Trigonal Sc2InB2N5 from first principles

Sc2InB2N5 was built from Sc2InAl2N5 (R-3m; itself made from ScN by substitution) by replacing Al by B.

How was it computed?
VASP relaxed the cell in PBEsol, with PBE PAW potentials (B, N, Sc_sv, In_d), a 520 eV cutoff, Gaussian smearing of 0.02 eV. A copy was also relaxed with the machine-learned potential PET-OMat-S and LAK (VASP).

Computing times, on virtual CPUs of a shared server
Method | k-points | One run
PBEsol (VASP) | 9×9×9 | 3.6 min on 1 CPU
LAK (VASP) | 9×9×9 | 3.8 min on 4 CPUs
PET-OMat-S | n/a | under 1 s on 1 CPU
One run is the wall time to compute the 10-atom cell from scratch, at fixed geometry with those k-points, plus any analysis of its bands, orbitals and charges, which differs between methods.

A machine-learned potential finds that this structure, once disturbed, distorts and gains at least 895 meV per atom.

What does the calculation predict?
Band gap (eV): PBEsol gives 0.42, LAK gives 0.87
Formation energy (eV/atom): PBEsol gives −0.174, PET-OMat-S gives −0.034, LAK gives −0.013
Volume per atom (Å³): PBEsol gives 9.19, PET-OMat-S gives 9.41, LAK gives 9.56
Harmonic-mean electron mass (m_e): PBEsol gives 0.361, LAK gives 0.336
Harmonic-mean hole mass (m_e): PBEsol gives 0.59, LAK gives 0.69

In PBEsol the gap is indirect; the valence edge is mainly N p; the conduction edge is mainly Sc d.

What is known of its stability?
At 0 K, PET-OMat-S finds it unstable, with imaginary vibration at the zone centre (down to 803i cm⁻¹).

Where are the atoms?
The crystal is trigonal (R-3m). Its primitive cell in fractional coordinates:
a, b, c = 2.976, 2.976, 12.104 Å; α, β, γ = 97.06°, 97.06°, 60°
N 0.5 0.5 0.5
N 0.8873 0.8873 0.6619
N 0.2934 0.2934 0.8803
N 0.7066 0.7066 0.1197
N 0.1127 0.1127 0.3381
B 0.8039 0.8039 0.4118
B 0.1961 0.1961 0.5882
Sc 0.5906 0.5906 0.7718
Sc 0.4094 0.4094 0.2282
In 0 0 0